Relaxed structures: Ru6In5Sn

Biaxial strain was applied to Ru6In5Sn in the (001) plane. Positive strain is tensile. The atoms and the rest of the lattice relaxed, so that the only stress is the imposed one.

Ru6In5Sn (Cmmm), -2% biaxial strain in the (001) plane, relaxed in r2SCAN (VASP):
{"group": "Cmmm", "cell": {"a": 4.442, "b": 13.336, "c": 6.554}, "sites": [["In", "2b", 0, 0.5, 0], ["In", "4i", 0, 0.1666, 0], ["In", "4j", 0, 0.1696, 0.5], ["Ru", "4k", 0, 0, 0.2574], ["Ru", "8n", 0, 0.3359, 0.2512], ["Sn", "2c", 0, 0.5, 0.5]]}

Ru6In5Sn (Cmmm), -2% biaxial strain in the (001) plane, relaxed in PBEsol (VASP):
{"group": "Cmmm", "cell": {"a": 4.417, "b": 13.259, "c": 6.522}, "sites": [["In", "2b", 0, 0.5, 0], ["In", "4i", 0, 0.1666, 0], ["In", "4j", 0, 0.1696, 0.5], ["Ru", "4k", 0, 0, 0.2574], ["Ru", "8n", 0, 0.3358, 0.2509], ["Sn", "2c", 0, 0.5, 0.5]]}

Ru6In5Sn (Cmmm), -1% biaxial strain in the (001) plane, relaxed in r2SCAN (VASP):
{"group": "Cmmm", "cell": {"a": 4.488, "b": 13.472, "c": 6.479}, "sites": [["In", "2b", 0, 0.5, 0], ["In", "4i", 0, 0.1667, 0], ["In", "4j", 0, 0.1696, 0.5], ["Ru", "4k", 0, 0, 0.2573], ["Ru", "8n", 0, 0.336, 0.2511], ["Sn", "2c", 0, 0.5, 0.5]]}

Ru6In5Sn (Cmmm), -1% biaxial strain in the (001) plane, relaxed in PBEsol (VASP):
{"group": "Cmmm", "cell": {"a": 4.462, "b": 13.395, "c": 6.442}, "sites": [["In", "2b", 0, 0.5, 0], ["In", "4i", 0, 0.1667, 0], ["In", "4j", 0, 0.1696, 0.5], ["Ru", "4k", 0, 0, 0.2573], ["Ru", "8n", 0, 0.336, 0.2509], ["Sn", "2c", 0, 0.5, 0.5]]}

Ru6In5Sn (Cmmm), +1% biaxial strain in the (001) plane, relaxed in r2SCAN (VASP):
{"group": "Cmmm", "cell": {"a": 4.578, "b": 13.744, "c": 6.346}, "sites": [["In", "2b", 0, 0.5, 0], ["In", "4i", 0, 0.1667, 0], ["In", "4j", 0, 0.1697, 0.5], ["Ru", "4k", 0, 0, 0.2571], ["Ru", "8n", 0, 0.3363, 0.251], ["Sn", "2c", 0, 0.5, 0.5]]}

Ru6In5Sn (Cmmm), +1% biaxial strain in the (001) plane, relaxed in PBEsol (VASP):
{"group": "Cmmm", "cell": {"a": 4.552, "b": 13.665, "c": 6.302}, "sites": [["In", "2b", 0, 0.5, 0], ["In", "4i", 0, 0.1668, 0], ["In", "4j", 0, 0.1697, 0.5], ["Ru", "4k", 0, 0, 0.2569], ["Ru", "8n", 0, 0.3362, 0.2509], ["Sn", "2c", 0, 0.5, 0.5]]}

Ru6In5Sn (Cmmm), +2% biaxial strain in the (001) plane, relaxed in r2SCAN (VASP):
{"group": "Cmmm", "cell": {"a": 4.624, "b": 13.88, "c": 6.288}, "sites": [["In", "2b", 0, 0.5, 0], ["In", "4i", 0, 0.1668, 0], ["In", "4j", 0, 0.1698, 0.5], ["Ru", "4k", 0, 0, 0.2569], ["Ru", "8n", 0, 0.3364, 0.251], ["Sn", "2c", 0, 0.5, 0.5]]}

Ru6In5Sn (Cmmm), +2% biaxial strain in the (001) plane, relaxed in PBEsol (VASP):
{"group": "Cmmm", "cell": {"a": 4.597, "b": 13.8, "c": 6.239}, "sites": [["In", "2b", 0, 0.5, 0], ["In", "4i", 0, 0.1668, 0], ["In", "4j", 0, 0.1697, 0.5], ["Ru", "4k", 0, 0, 0.2567], ["Ru", "8n", 0, 0.3363, 0.2508], ["Sn", "2c", 0, 0.5, 0.5]]}

Ru6In5Sn (Cmmm), +2% biaxial strain in the (001) plane, other dimensions held, relaxed in r2SCAN (VASP):
{"group": "Cmmm", "cell": {"a": 4.624, "b": 13.88, "c": 6.41}, "sites": [["In", "2b", 0, 0.5, 0], ["In", "4i", 0, 0.1667, 0], ["In", "4j", 0, 0.17, 0.5], ["Ru", "4k", 0, 0, 0.2582], ["Ru", "8n", 0, 0.3366, 0.2511], ["Sn", "2c", 0, 0.5, 0.5]]}

Ru6In5Sn (Cmmm), +2% biaxial strain in the (001) plane, other dimensions held, relaxed in PBEsol (VASP):
{"group": "Cmmm", "cell": {"a": 4.597, "b": 13.8, "c": 6.369}, "sites": [["In", "2b", 0, 0.5, 0], ["In", "4i", 0, 0.1667, 0], ["In", "4j", 0, 0.17, 0.5], ["Ru", "4k", 0, 0, 0.2581], ["Ru", "8n", 0, 0.3366, 0.2509], ["Sn", "2c", 0, 0.5, 0.5]]}
